Relaxed structures: InGa5As3Sb3

Shear strain was applied to InGa5As3Sb3 between [100] and [010]. The strain is the decrease of the right angle between them, in hundredths of a radian. Indices refer to the conventional cell of the ordered crystal (Cm). Only the atoms relaxed in the strained cells.

InGa5As3Sb3 (Cm), relaxed in PBEsol (VASP):
{"group": "Cm", "cell": {"a": 15.662, "b": 4.206, "c": 10.01, "beta": 105.81}, "sites": [["As", "2a", 0.2677, 0, 0.4003], ["As", "2a", 0.3302, 0, 0.0169], ["As", "2a", 0.4253, 0.5, 0.7376], ["Ga", "2a", 0.0458, 0, 0.6199], ["Ga", "2a", 0.116, 0, 0.2384], ["Ga", "2a", 0.2833, 0.5, 0.5441], ["Ga", "2a", 0.383, 0, 0.2701], ["Ga", "2a", 0.4413, 0, 0.8837], ["In", "2a", 0.2313, 0.5, 0.9457], ["Sb", "2a", 0.0964, 0.5, 0.0762], ["Sb", "2a", 0.1499, 0.5, 0.6643], ["Sb", "2a", 0.4818, 0.5, 0.3508]]}

InGa5As3Sb3 (Cm), relaxed in SCAN (VASP):
{"group": "Cm", "cell": {"a": 15.689, "b": 4.208, "c": 10.025, "beta": 105.81}, "sites": [["As", "2a", 0.2668, 0, 0.3993], ["As", "2a", 0.331, 0, 0.0174], ["As", "2a", 0.4254, 0.5, 0.7355], ["Ga", "2a", 0.0467, 0, 0.6195], ["Ga", "2a", 0.115, 0, 0.2376], ["Ga", "2a", 0.2823, 0.5, 0.5435], ["Ga", "2a", 0.3831, 0, 0.2706], ["Ga", "2a", 0.4411, 0, 0.8815], ["In", "2a", 0.2319, 0.5, 0.9488], ["Sb", "2a", 0.0959, 0.5, 0.0757], ["Sb", "2a", 0.1508, 0.5, 0.6674], ["Sb", "2a", 0.4819, 0.5, 0.3513]]}

InGa5As3Sb3 (Cm), relaxed in PBE+D3 (SIESTA):
{"group": "Cm", "cell": {"a": 15.9, "b": 4.27, "c": 10.164, "beta": 105.83}, "sites": [["As", "2a", 0.2673, 0, 0.4006], ["As", "2a", 0.3299, 0, 0.0168], ["As", "2a", 0.4256, 0.5, 0.7371], ["Ga", "2a", 0.0463, 0, 0.619], ["Ga", "2a", 0.1156, 0, 0.2374], ["Ga", "2a", 0.2826, 0.5, 0.5448], ["Ga", "2a", 0.3831, 0, 0.2707], ["Ga", "2a", 0.4417, 0, 0.8839], ["In", "2a", 0.2312, 0.5, 0.9462], ["Sb", "2a", 0.0966, 0.5, 0.0758], ["Sb", "2a", 0.1502, 0.5, 0.6657], ["Sb", "2a", 0.4819, 0.5, 0.3503]]}

InGa5As3Sb3 (Cm), +2.25% shear strain between [100] and [010], relaxed in PBEsol (VASP):
12
Lattice="-0.0473 -4.206 0 7.855 2.1911 0 -2.728 -0.0307 9.6313" pbc="T T T"
As 5.127 0.043 0.164
Sb 1.278 -2.083 0.733
Ga 1.166 0.022 2.295
Ga 5.262 0.063 2.603
Sb 6.566 -2.045 3.38
As 3.1 0.038 3.855
Ga 2.928 -2.064 5.24
Ga -0.973 -0.007 5.971
Sb 0.513 -2.116 6.399
As 4.626 -2.048 7.103
Ga 4.5 0.055 8.51
In 1.02 -2.08 9.109

InGa5As3Sb3 (Cm), +2.25% shear strain between [100] and [010], relaxed in PBE+D3 (SIESTA):
12
Lattice="-0.048 -4.2703 0 7.9743 2.2246 -0.0015 -2.7712 -0.0312 9.7785" pbc="T T T"
As 5.201 0.047 0.163
Sb 1.302 -2.117 0.74
Ga 1.18 0.02 2.321
Ga 5.343 0.066 2.645
Sb 6.668 -2.075 3.424
As 3.141 0.039 3.916
Ga 2.958 -2.095 5.327
Ga -0.981 -0.009 6.053
Sb 0.518 -2.151 6.509
As 4.7 -2.079 7.206
Ga 4.574 0.055 8.64
In 1.031 -2.109 9.252

InGa5As3Sb3 (Cm), +4.5% shear strain between [100] and [010], relaxed in PBEsol (VASP):
12
Lattice="-0.0946 -4.206 0 7.8787 2.2792 0 -2.728 -0.0614 9.6313" pbc="T T T"
As 5.13 0.086 0.166
Sb 1.253 -2.061 0.73
Ga 1.164 0.046 2.292
Ga 5.262 0.126 2.605
Sb 6.544 -1.988 3.382
As 3.098 0.079 3.853
Ga 2.902 -2.023 5.238
Ga -0.973 -0.017 5.972
Sb 0.491 -2.133 6.403
As 4.6 -1.992 7.1
Ga 4.5 0.11 8.508
In 0.999 -2.058 9.112

InGa5As3Sb3 (Cm), +4.5% shear strain between [100] and [010], relaxed in PBE+D3 (SIESTA):
12
Lattice="-0.0961 -4.2703 0 7.9983 2.3141 -0.0015 -2.7712 -0.0623 9.7785" pbc="T T T"
As 5.203 0.09 0.166
Sb 1.276 -2.095 0.737
Ga 1.179 0.044 2.318
Ga 5.343 0.126 2.647
Sb 6.646 -2.019 3.427
As 3.14 0.08 3.913
Ga 2.933 -2.053 5.324
Ga -0.979 -0.017 6.056
Sb 0.496 -2.165 6.513
As 4.675 -2.021 7.203
Ga 4.572 0.112 8.637
In 1.008 -2.088 9.255

InGa5As3Sb3 (Cm), +6.75% shear strain between [100] and [010], relaxed in PBEsol (VASP):
12
Lattice="-0.142 -4.206 0 7.9023 2.3673 0 -2.728 -0.0921 9.6313" pbc="T T T"
As 5.133 0.128 0.171
Sb 1.227 -2.04 0.725
Ga 1.163 0.069 2.289
Ga 5.264 0.188 2.608
Sb 6.524 -1.93 3.386
As 3.096 0.119 3.849
Ga 2.876 -1.981 5.234
Ga -0.972 -0.027 5.976
Sb 0.47 -2.148 6.408
As 4.573 -1.935 7.096
Ga 4.497 0.166 8.504
In 0.978 -2.036 9.116

InGa5As3Sb3 (Cm), +6.75% shear strain between [100] and [010], relaxed in PBE+D3 (SIESTA):
12
Lattice="-0.1441 -4.2703 0 8.0223 2.4035 -0.0015 -2.7712 -0.0935 9.7785" pbc="T T T"
As 5.206 0.135 0.169
Sb 1.249 -2.075 0.733
Ga 1.176 0.066 2.316
Ga 5.345 0.189 2.65
Sb 6.625 -1.961 3.432
As 3.138 0.121 3.909
Ga 2.906 -2.011 5.32
Ga -0.978 -0.027 6.06
Sb 0.476 -2.18 6.517
As 4.648 -1.965 7.199
Ga 4.57 0.167 8.634
In 0.986 -2.063 9.259
